Relaxed structures: ScHfN2

One point defect at a time was put into ScHfN2: N vacancy; Sc-on-Hf antisite; B interstitial. The perfect cell has 32 atoms. Its lattice was held, and the atoms relaxed.

A neutral N vacancy in ScHfN2 (P63/mmc), 32-atom cell, relaxed in r2SCAN:
{"group": "P3m1", "cell": {"a": 6.346, "c": 10.605}, "sites": [["Hf", "1b", "1/3", "2/3", 0.0012], ["Hf", "1b", "1/3", "2/3", 0.5024], ["Hf", "3d", 0.3333, 0.1667, 0.9994], ["Hf", "3d", 0.3402, 0.1701, 0.4976], ["N", "1a", 0, 0, 0.8757], ["N", "1c", "2/3", "1/3", 0.1175], ["N", "1c", "2/3", "1/3", 0.3816], ["N", "3d", 0.0006, 0.5003, 0.6184], ["N", "3d", 0.0007, 0.5004, 0.8824], ["N", "3d", 0.1669, 0.3337, 0.1184], ["N", "3d", 0.1674, 0.3347, 0.3813], ["Sc", "1a", 0, 0, 0.2512], ["Sc", "1c", "2/3", "1/3", 0.747], ["Sc", "3d", 0.0003, 0.5002, 0.2506], ["Sc", "3d", 0.1705, 0.341, 0.7532]]}

A neutral N vacancy in ScHfN2 (P63/mmc), 32-atom cell, relaxed in PBEsol:
{"group": "P3m1", "cell": {"a": 6.308, "c": 10.528}, "sites": [["Hf", "1b", "1/3", "2/3", 0.0014], ["Hf", "1b", "1/3", "2/3", 0.5023], ["Hf", "3d", "1/3", "1/6", 0.9995], ["Hf", "3d", 0.3405, 0.1702, 0.4973], ["N", "1a", 0, 0, 0.8738], ["N", "1c", "2/3", "1/3", 0.1187], ["N", "1c", "2/3", "1/3", 0.381], ["N", "3d", 0.0001, 0.5001, 0.6195], ["N", "3d", 0.0011, 0.5006, 0.8812], ["N", "3d", 0.1668, 0.3335, 0.1196], ["N", "3d", 0.167, 0.3341, 0.3806], ["Sc", "1a", 0, 0, 0.251], ["Sc", "1c", "2/3", "1/3", 0.7473], ["Sc", "3d", 0.0005, 0.5003, 0.2502], ["Sc", "3d", 0.1705, 0.341, 0.7537]]}

A neutral Sc-on-Hf antisite in ScHfN2 (P63/mmc), 32-atom cell, relaxed in r2SCAN:
{"group": "P-3m1", "cell": {"a": 6.346, "c": 10.605}, "sites": [["Hf", "1b", 0, 0, 0.5], ["Hf", "3e", 0, 0.5, 0], ["Hf", "3f", 0, 0.5, 0.5], ["N", "2d", "1/3", "2/3", 0.1187], ["N", "2d", "1/3", "2/3", 0.3813], ["N", "6i", 0.1667, 0.3335, 0.6184], ["N", "6i", 0.1681, 0.3363, 0.881], ["Sc", "1a", 0, 0, 0], ["Sc", "2d", "1/3", "2/3", 0.7496], ["Sc", "6i", 0.166, 0.332, 0.2488]]}

A neutral Sc-on-Hf antisite in ScHfN2 (P63/mmc), 32-atom cell, relaxed in PBEsol:
{"group": "P-3m1", "cell": {"a": 6.308, "c": 10.528}, "sites": [["Hf", "1b", 0, 0, 0.5], ["Hf", "3e", 0, 0.5, 0], ["Hf", "3f", 0, 0.5, 0.5], ["N", "2d", "1/3", "2/3", 0.1196], ["N", "2d", "1/3", "2/3", 0.3803], ["N", "6i", 0.1667, 0.3335, 0.6195], ["N", "6i", 0.1678, 0.3356, 0.8803], ["Sc", "1a", 0, 0, 0], ["Sc", "2d", "1/3", "2/3", 0.7495], ["Sc", "6i", 0.1661, 0.3322, 0.2489]]}

A neutral B interstitial in ScHfN2 (P63/mmc), 32-atom cell, relaxed in r2SCAN:
33
Lattice="6.3463 0 0 -3.1731 5.496 0 0 0 10.605" pbc="T T T"
N 0.137 3.757 1.134
N 3.037 3.757 1.134
N 1.587 0.909 1.196
B 4.76 0.964 1.394
N 4.76 2.281 1.972
Sc -1.587 4.303 2.574
Sc 1.587 4.49 2.627
Sc 0.174 1.757 2.678
Sc 2.999 1.757 2.678
N 1.587 0.787 4.093
N 4.76 0.78 4.148
N 0.007 3.58 4.058
N 3.166 3.58 4.058
Hf 4.76 2.641 5.291
Hf 1.587 2.667 5.325
Hf 0.002 5.395 5.298
Hf 3.172 5.395 5.298
N 0.002 1.759 6.539
N 3.171 1.759 6.539
N -1.587 4.497 6.542
N 1.587 4.498 6.55
Sc 1.587 0.897 7.932
Sc 4.76 0.878 7.928
Sc 0.001 3.633 7.927
Sc 3.172 3.633 7.927
N 0.007 1.851 9.279
N 3.166 1.851 9.279
N -1.587 4.595 9.276
N 1.587 4.585 9.283
Hf -1.587 2.787 10.534
Hf 0.011 0.019 10.555
Hf 3.162 0.019 10.555
Hf 1.587 2.79 10.554

A neutral B interstitial in ScHfN2 (P63/mmc), 32-atom cell, relaxed in PBEsol:
33
Lattice="6.3076 0 0 -3.1538 5.4625 0 0 0 10.5278" pbc="T T T"
N 0.134 3.726 1.143
N 3.019 3.726 1.143
N 1.577 0.895 1.203
B 4.731 0.962 1.388
N 4.731 2.274 1.95
Sc -1.577 4.296 2.555
Sc 1.577 4.463 2.619
Sc 0.178 1.756 2.669
Sc 2.976 1.756 2.669
N 0.011 3.559 4.019
N 3.143 3.559 4.019
N 1.577 0.785 4.058
N 4.731 0.783 4.092
Hf 4.731 2.629 5.25
Hf 1.577 2.653 5.29
Hf 0.001 5.364 5.258
Hf 3.152 5.364 5.258
N 0.001 1.749 6.502
N 3.152 1.749 6.502
N -1.577 4.473 6.503
N 1.577 4.476 6.513
Sc 1.577 0.891 7.872
Sc 4.731 0.87 7.868
Sc 0.002 3.608 7.867
Sc 3.151 3.608 7.867
N 0.006 1.832 9.205
N 3.148 1.832 9.205
N -1.577 4.566 9.199
N 1.577 4.55 9.21
Hf -1.577 2.773 10.44
Hf 0.014 0.01 10.472
Hf 3.139 0.01 10.472
Hf 1.577 2.762 10.48
